Relaxed structures: SnGe8Si3

One point defect at a time was put into SnGe8Si3: Si vacancy (site 2 of 3); Ge vacancy (site 6 of 8). The perfect cell has 24 atoms. Its lattice was held, and the atoms relaxed.

SnGe8Si3 (Pmm2), relaxed in PBEsol (Quantum ESPRESSO):
{"group": "Pmm2", "cell": {"a": 4.015, "b": 4.019, "c": 17.018}, "sites": [["Ge", "1a", 0, 0, 0.3438], ["Ge", "1a", 0, 0, 0.9942], ["Ge", "1b", 0, 0.5, 0.5926], ["Ge", "1b", 0, 0.5, 0.9111], ["Ge", "1c", 0.5, 0, 0.4263], ["Ge", "1d", 0.5, 0.5, 0.1522], ["Ge", "1d", 0.5, 0.5, 0.5094], ["Ge", "1d", 0.5, 0.5, 0.8279], ["Si", "1a", 0, 0, 0.6722], ["Si", "1c", 0.5, 0, 0.0737], ["Si", "1c", 0.5, 0, 0.7483], ["Sn", "1b", 0, 0.5, 0.2482]]}

SnGe8Si3 (Pmm2), relaxed in SOGGA11 (VASP):
{"group": "Pmm2", "cell": {"a": 4.024, "b": 4.025, "c": 16.906}, "sites": [["Ge", "1a", 0, 0, 0.3454], ["Ge", "1a", 0, 0, 0.993], ["Ge", "1b", 0, 0.5, 0.5946], ["Ge", "1b", 0, 0.5, 0.9097], ["Ge", "1c", 0.5, 0, 0.4281], ["Ge", "1d", 0.5, 0.5, 0.1503], ["Ge", "1d", 0.5, 0.5, 0.5113], ["Ge", "1d", 0.5, 0.5, 0.8265], ["Si", "1a", 0, 0, 0.6734], ["Si", "1c", 0.5, 0, 0.0721], ["Si", "1c", 0.5, 0, 0.7477], ["Sn", "1b", 0, 0.5, 0.248]]}

SnGe8Si3 (Pmm2), relaxed in optB88-vdW (VASP):
{"group": "Pmm2", "cell": {"a": 4.082, "b": 4.089, "c": 17.354}, "sites": [["Ge", "1a", 0, 0, 0.3431], ["Ge", "1a", 0, 0, 0.9944], ["Ge", "1b", 0, 0.5, 0.5935], ["Ge", "1b", 0, 0.5, 0.9109], ["Ge", "1c", 0.5, 0, 0.4263], ["Ge", "1d", 0.5, 0.5, 0.1522], ["Ge", "1d", 0.5, 0.5, 0.5098], ["Ge", "1d", 0.5, 0.5, 0.8273], ["Si", "1a", 0, 0, 0.673], ["Si", "1c", 0.5, 0, 0.0737], ["Si", "1c", 0.5, 0, 0.7479], ["Sn", "1b", 0, 0.5, 0.248]]}

SnGe8Si3 (Pmm2), relaxed in SCAN (VASP):
{"group": "Pmm2", "cell": {"a": 4.017, "b": 4.022, "c": 17.058}, "sites": [["Ge", "1a", 0, 0, 0.3435], ["Ge", "1a", 0, 0, 0.9943], ["Ge", "1b", 0, 0.5, 0.5927], ["Ge", "1b", 0, 0.5, 0.9111], ["Ge", "1c", 0.5, 0, 0.4262], ["Ge", "1d", 0.5, 0.5, 0.1523], ["Ge", "1d", 0.5, 0.5, 0.5093], ["Ge", "1d", 0.5, 0.5, 0.8279], ["Si", "1a", 0, 0, 0.6724], ["Si", "1c", 0.5, 0, 0.0737], ["Si", "1c", 0.5, 0, 0.7483], ["Sn", "1b", 0, 0.5, 0.2482]]}

A neutral Si vacancy (site 2 of 3) in SnGe8Si3 (Pmm2), 24-atom cell, relaxed in r2SCAN (VASP):
23
Lattice="-4.0198 4.0159 0 4.0198 4.0159 0 0 -4.0159 -17.0541" pbc="T T T"
Ge -0.141 -0.004 -16.882
Ge 3.813 -0.004 -16.856
Ge -2.187 -0.004 -15.488
Ge 1.784 -0.004 -15.344
Ge -2.305 1.914 -13.948
Ge 1.715 2.094 -13.948
Si -0.325 -2.066 -12.546
Si -0.325 2.059 -12.546
Si 0.203 -0.004 -11.488
Ge -1.343 4.012 -10.967
Ge -1.327 -0.004 -9.674
Ge 2.183 1.787 -8.906
Ge -1.837 2.222 -8.906
Ge 0.155 1.976 -7.401
Ge 0.155 6.048 -7.401
Ge 0.087 4.012 -5.954
Ge 0.016 -0.004 -5.924
Sn -1.976 4.012 -4.301
Sn 2.021 4.012 -4.232
Ge -2.109 2.032 -2.585
Ge 1.911 1.977 -2.585
Si -0.123 1.997 -1.21
Si -0.123 6.028 -1.21

A neutral Si vacancy (site 2 of 3) in SnGe8Si3 (Pmm2), 24-atom cell, relaxed in PBEsol (Quantum ESPRESSO):
23
Lattice="-4.0194 4.0153 0 4.0194 4.0153 0 0 -4.0153 -17.0179" pbc="T T T"
Ge -0.132 -0.004 -16.838
Ge 3.802 -0.004 -16.805
Ge -2.184 -0.004 -15.453
Ge 1.785 -0.004 -15.28
Ge -2.303 1.908 -13.9
Ge 1.716 2.1 -13.9
Si -0.318 -2.064 -12.5
Si -0.318 2.057 -12.5
Si 0.252 -0.004 -11.441
Ge -1.287 4.012 -11
Ge -1.272 -0.004 -9.596
Ge 2.151 1.744 -8.93
Ge -1.868 2.264 -8.93
Ge 0.123 1.965 -7.415
Ge 0.123 6.058 -7.415
Ge 0.092 4.012 -5.966
Ge -0.005 -0.004 -5.918
Sn -1.975 4.012 -4.314
Sn 2.006 4.012 -4.212
Ge -2.115 2.045 -2.574
Ge 1.905 1.963 -2.574
Si -0.127 1.994 -1.199
Si -0.127 6.029 -1.199

A neutral Si vacancy (site 2 of 3) in SnGe8Si3 (Pmm2), 24-atom cell, relaxed in SOGGA11 (VASP):
23
Lattice="-4.0252 4.0244 0 4.0252 4.0244 0 0 -4.0244 -16.9062" pbc="T T T"
Ge -0.074 -0.004 -16.724
Ge 3.809 -0.004 -16.656
Ge -2.139 -0.004 -15.363
Ge 1.813 -0.004 -15.115
Ge -2.258 1.887 -13.774
Ge 1.767 2.13 -13.774
Si -0.261 -2.079 -12.376
Si -0.261 2.071 -12.376
Si 0.287 -0.004 -11.327
Ge -1.228 4.021 -10.893
Ge -1.419 -0.004 -9.607
Ge 2.085 1.714 -8.924
Ge -1.94 2.303 -8.924
Ge 0.062 1.953 -7.412
Ge 0.062 6.089 -7.412
Ge 0.12 4.021 -6.003
Ge -0.035 -0.004 -5.893
Sn -1.952 4.021 -4.34
Sn 1.99 4.021 -4.16
Ge 1.893 1.935 -2.54
Ge -2.132 2.082 -2.54
Si -0.133 1.987 -1.173
Si -0.133 6.054 -1.173

A neutral Si vacancy (site 2 of 3) in SnGe8Si3 (Pmm2), 24-atom cell, relaxed in optB88-vdW (VASP):
23
Lattice="-4.089 4.0822 0 4.089 4.0822 0 0 -4.0822 -17.3541" pbc="T T T"
Ge -0.134 -0.004 -17.181
Ge 3.874 -0.004 -17.15
Ge -2.221 -0.004 -15.766
Ge 1.819 -0.004 -15.597
Ge -2.334 1.939 -14.18
Ge 1.755 2.136 -14.18
Si -0.314 -2.082 -12.761
Si -0.314 2.074 -12.761
Si 0.224 -0.004 -11.687
Ge -1.319 4.078 -11.217
Ge -1.35 -0.004 -9.837
Ge 2.205 1.773 -9.088
Ge -1.884 2.301 -9.088
Ge 0.141 1.997 -7.541
Ge 0.141 6.16 -7.541
Ge 0.082 4.078 -6.057
Ge -0.002 -0.004 -6.007
Sn -2.013 4.078 -4.378
Sn 2.036 4.078 -4.292
Ge 1.938 2.002 -2.621
Ge -2.151 2.072 -2.621
Si -0.13 2.028 -1.226
Si -0.13 6.129 -1.226

A neutral Si vacancy (site 2 of 3) in SnGe8Si3 (Pmm2), 24-atom cell, relaxed in SCAN (VASP):
23
Lattice="-4.0223 4.0175 0 4.0223 4.0175 0 0 -4.0175 -17.0583" pbc="T T T"
Ge -0.142 -0.004 -16.884
Ge 3.81 -0.004 -16.855
Ge -2.191 -0.004 -15.49
Ge 1.784 -0.004 -15.337
Ge -2.302 1.912 -13.944
Ge 1.721 2.098 -13.944
Si -0.318 -2.058 -12.542
Si -0.318 2.05 -12.542
Si 0.219 -0.004 -11.48
Ge -1.314 4.014 -11.011
Ge -1.306 -0.004 -9.646
Ge 2.176 1.765 -8.924
Ge -1.846 2.245 -8.924
Ge 0.147 1.968 -7.415
Ge 0.147 6.059 -7.415
Ge 0.088 4.014 -5.968
Ge 0.011 -0.004 -5.92
Sn -1.974 4.014 -4.306
Sn 2.013 4.014 -4.23
Ge -2.12 2.036 -2.582
Ge 1.902 1.974 -2.582
Si -0.133 1.997 -1.206
Si -0.133 6.03 -1.206

A neutral Ge vacancy (site 6 of 8) in SnGe8Si3 (Pmm2), 24-atom cell, relaxed in r2SCAN (VASP):
23
Lattice="-4.0198 4.0159 0 4.0198 4.0159 0 0 -4.0159 -17.0541" pbc="T T T"
Ge -0.015 -0.085 -16.958
Ge -0.015 3.931 -16.88
Ge -2.008 -0.086 -15.486
Ge 1.978 -0.086 -15.486
Ge -2.025 1.922 -14.052
Ge 1.995 1.922 -14.052
Si -0.015 -2.093 -12.678
Si -0.015 1.923 -12.678
Si -0.015 3.931 -11.375
Si -0.015 -0.085 -11.346
Ge -2.035 -0.085 -9.982
Ge 2.005 -0.085 -9.982
Ge -2.023 1.922 -8.518
Ge 1.993 1.922 -8.518
Ge -0.015 1.865 -7.089
Ge -0.015 6.004 -7.095
Ge -0.015 -0.085 -5.61
Sn -1.637 3.931 -4.296
Sn 1.606 3.931 -4.296
Ge -2.025 1.923 -2.603
Ge 1.995 1.923 -2.603
Si -0.015 1.872 -1.244
Si -0.015 5.991 -1.245

A neutral Ge vacancy (site 6 of 8) in SnGe8Si3 (Pmm2), 24-atom cell, relaxed in PBEsol (Quantum ESPRESSO):
23
Lattice="-4.0194 4.0153 0 4.0194 4.0153 0 0 -4.0153 -17.0179" pbc="T T T"
Ge -0.015 -0.085 -16.956
Ge -0.015 3.931 -16.859
Ge -2.002 -0.085 -15.461
Ge 1.972 -0.085 -15.461
Ge -2.025 1.923 -14.011
Ge 1.995 1.923 -14.011
Si -0.015 -2.102 -12.626
Si -0.015 1.932 -12.626
Si -0.015 -0.085 -11.307
Si -0.015 3.931 -11.291
Ge -2.01 -0.085 -9.91
Ge 1.98 -0.085 -9.91
Ge -2.025 1.923 -8.437
Ge 1.995 1.923 -8.437
Ge -0.015 1.988 -6.972
Ge -0.015 5.872 -6.971
Ge -0.015 -0.085 -5.655
Sn -1.599 3.93 -4.422
Sn 1.569 3.93 -4.422
Ge -2.025 1.923 -2.656
Ge 1.995 1.923 -2.656
Si -0.015 1.867 -1.282
Si -0.015 5.994 -1.282

A neutral Ge vacancy (site 6 of 8) in SnGe8Si3 (Pmm2), 24-atom cell, relaxed in SOGGA11 (VASP):
23
Lattice="-4.0252 4.0244 0 4.0252 4.0244 0 0 -4.0244 -16.9062" pbc="T T T"
Ge -0.015 3.94 -16.748
Ge -1.983 -0.08 -15.366
Ge 1.953 -0.08 -15.366
Ge -2.027 1.932 -13.902
Ge 1.997 1.932 -13.902
Si -0.015 -2.124 -12.507
Si -0.015 1.961 -12.507
Si -0.015 -0.082 -11.237
Si -0.015 3.943 -11.131
Ge -1.972 -0.084 -9.787
Ge 1.942 -0.084 -9.787
Ge -2.027 1.927 -8.31
Ge 1.997 1.927 -8.31
Ge -0.015 2.197 -6.787
Ge -0.015 5.672 -6.79
Ge -0.015 -0.091 -5.781
Sn -1.599 3.935 -4.521
Sn 1.569 3.935 -4.521
Ge -2.028 1.923 -2.703
Ge 1.998 1.923 -2.703
Si -0.015 1.849 -1.322
Si -0.015 6.029 -1.321
Ge -0.015 3.939 -0.001

A neutral Ge vacancy (site 6 of 8) in SnGe8Si3 (Pmm2), 24-atom cell, relaxed in optB88-vdW (VASP):
23
Lattice="-4.089 4.0822 0 4.089 4.0822 0 0 -4.0822 -17.3541" pbc="T T T"
Ge -0.015 -0.086 -17.275
Ge -0.015 3.996 -17.18
Ge -2.037 -0.086 -15.753
Ge 2.006 -0.086 -15.753
Ge -2.06 1.955 -14.275
Ge 2.029 1.955 -14.275
Si -0.015 -2.137 -12.872
Si -0.015 1.964 -12.872
Si -0.015 -0.086 -11.56
Si -0.015 3.996 -11.54
Ge -2.042 -0.086 -10.144
Ge 2.011 -0.086 -10.144
Ge -2.06 1.955 -8.638
Ge 2.029 1.955 -8.638
Ge -0.015 2.04 -7.141
Ge -0.015 5.952 -7.141
Ge -0.015 -0.086 -5.78
Sn -1.647 3.996 -4.466
Sn 1.616 3.996 -4.466
Ge -2.06 1.955 -2.679
Ge 2.029 1.955 -2.679
Si -0.015 1.899 -1.284
Si -0.015 6.093 -1.284

A neutral Ge vacancy (site 6 of 8) in SnGe8Si3 (Pmm2), 24-atom cell, relaxed in SCAN (VASP):
23
Lattice="-4.0223 4.0175 0 4.0223 4.0175 0 0 -4.0175 -17.0583" pbc="T T T"
Ge -0.015 -0.086 -16.967
Ge -0.015 3.932 -16.892
Ge -2.01 -0.086 -15.489
Ge 1.98 -0.086 -15.489
Ge -2.026 1.923 -14.045
Ge 1.996 1.923 -14.045
Si -0.015 -2.093 -12.665
Si -0.015 1.929 -12.665
Si -0.015 3.936 -11.359
Si -0.015 -0.082 -11.342
Ge -2.029 -0.084 -9.966
Ge 1.999 -0.084 -9.966
Ge -2.026 1.924 -8.498
Ge 1.996 1.924 -8.498
Ge -0.015 1.909 -7.054
Ge -0.015 5.956 -7.056
Ge -0.015 -0.086 -5.633
Sn -1.618 3.931 -4.368
Sn 1.588 3.931 -4.368
Ge -2.026 1.922 -2.625
Ge 1.996 1.922 -2.625
Si -0.015 1.877 -1.256
Si -0.015 5.988 -1.255
